Relaxed structures: MgTi4O8

Biaxial strain was applied to MgTi4O8 in the (0001) plane. Positive strain is tensile. Indices refer to the conventional cell of the ordered crystal (R-3m). The atoms and the rest of the lattice relaxed, so that the only stress is the imposed one.

MgTi4O8 (R-3m), relaxed in PBEsol (Quantum ESPRESSO):
{"group": "R-3m", "cell": {"a": 5.955, "c": 14.077}, "sites": [["Mg", "3a", 0, 0, 0], ["O", "6c", 0, 0, 0.2648], ["O", "18h", 0.0236, 0.5118, 0.2563], ["Ti", "3b", 0, 0, 0.5], ["Ti", "9e", 0, 0.5, 0]]}

MgTi4O8 (R-3m), relaxed in rSCAN (VASP):
{"group": "R-3m", "cell": {"a": 5.981, "c": 14.106}, "sites": [["Mg", "3a", 0, 0, 0], ["O", "6c", 0, 0, 0.2651], ["O", "18h", 0.0234, 0.5117, 0.2569], ["Ti", "3b", 0, 0, 0.5], ["Ti", "9e", 0, 0.5, 0]]}

MgTi4O8 (R-3m), relaxed in LDA (CP2K):
{"group": "R-3m", "cell": {"a": 5.916, "c": 13.873}, "sites": [["Mg", "3a", 0, 0, 0], ["O", "6c", 0, 0, 0.2641], ["O", "18h", 0.0245, 0.5122, 0.2561], ["Ti", "3b", 0, 0, 0.5], ["Ti", "9e", 0, 0.5, 0]]}

MgTi4O8 (R-3m), +0.5% biaxial strain in the (0001) plane, relaxed in PBEsol (Quantum ESPRESSO):
{"group": "R-3m", "cell": {"a": 5.985, "c": 14.026}, "sites": [["Mg", "3a", 0, 0, 0], ["O", "6c", 0, 0, 0.2649], ["O", "18h", 0.0243, 0.5122, 0.2564], ["Ti", "3b", 0, 0, 0.5], ["Ti", "9e", 0, 0.5, 0]]}

MgTi4O8 (R-3m), +0.5% biaxial strain in the (0001) plane, relaxed in LDA (CP2K):
{"group": "R-3m", "cell": {"a": 5.946, "c": 13.82}, "sites": [["Mg", "3a", 0, 0, 0], ["O", "6c", 0, 0, 0.2641], ["O", "18h", 0.0252, 0.5126, 0.2563], ["Ti", "3b", 0, 0, 0.5], ["Ti", "9e", 0, 0.5, 0]]}

MgTi4O8 (R-3m), +1% biaxial strain in the (0001) plane, relaxed in PBEsol (Quantum ESPRESSO):
{"group": "R-3m", "cell": {"a": 6.014, "c": 13.973}, "sites": [["Mg", "3a", 0, 0, 0], ["O", "6c", 0, 0, 0.2649], ["O", "18h", 0.0251, 0.5125, 0.2565], ["Ti", "3b", 0, 0, 0.5], ["Ti", "9e", 0, 0.5, 0]]}

MgTi4O8 (R-3m), +1% biaxial strain in the (0001) plane, relaxed in LDA (CP2K):
{"group": "R-3m", "cell": {"a": 5.975, "c": 13.766}, "sites": [["Mg", "3a", 0, 0, 0], ["O", "6c", 0, 0, 0.2641], ["O", "18h", 0.0259, 0.513, 0.2564], ["Ti", "3b", 0, 0, 0.5], ["Ti", "9e", 0, 0.5, 0]]}

MgTi4O8 (R-3m), +1.5% biaxial strain in the (0001) plane, relaxed in PBEsol (Quantum ESPRESSO):
{"group": "R-3m", "cell": {"a": 6.044, "c": 13.922}, "sites": [["Mg", "3a", 0, 0, 0], ["O", "6c", 0, 0, 0.2649], ["O", "18h", 0.0258, 0.5129, 0.2567], ["Ti", "3b", 0, 0, 0.5], ["Ti", "9e", 0, 0.5, 0]]}

MgTi4O8 (R-3m), +1.5% biaxial strain in the (0001) plane, relaxed in rSCAN (VASP):
{"group": "R-3m", "cell": {"a": 6.071, "c": 13.949}, "sites": [["Mg", "3a", 0, 0, 0], ["O", "6c", 0, 0, 0.2652], ["O", "18h", 0.0256, 0.5128, 0.2573], ["Ti", "3b", 0, 0, 0.5], ["Ti", "9e", 0, 0.5, 0]]}

MgTi4O8 (R-3m), +1.5% biaxial strain in the (0001) plane, relaxed in LDA (CP2K):
{"group": "R-3m", "cell": {"a": 6.005, "c": 13.712}, "sites": [["Mg", "3a", 0, 0, 0], ["O", "6c", 0, 0, 0.2641], ["O", "18h", 0.0266, 0.5133, 0.2565], ["Ti", "3b", 0, 0, 0.5], ["Ti", "9e", 0, 0.5, 0]]}

MgTi4O8 (R-3m), +1.5% biaxial strain in the (0001) plane, other dimensions held, relaxed in PBEsol (Quantum ESPRESSO):
{"group": "R-3m", "cell": {"a": 6.044, "c": 14.077}, "sites": [["Mg", "3a", 0, 0, 0], ["O", "6c", 0, 0, 0.2657], ["O", "18h", 0.0266, 0.5133, 0.257], ["Ti", "3b", 0, 0, 0.5], ["Ti", "9e", 0, 0.5, 0]]}

MgTi4O8 (R-3m), +1.5% biaxial strain in the (0001) plane, other dimensions held, relaxed in LDA (CP2K):
{"group": "R-3m", "cell": {"a": 6.005, "c": 13.872}, "sites": [["Mg", "3a", 0, 0, 0], ["O", "6c", 0, 0, 0.265], ["O", "18h", 0.0276, 0.5138, 0.2568], ["Ti", "3b", 0, 0, 0.5], ["Ti", "9e", 0, 0.5, 0]]}
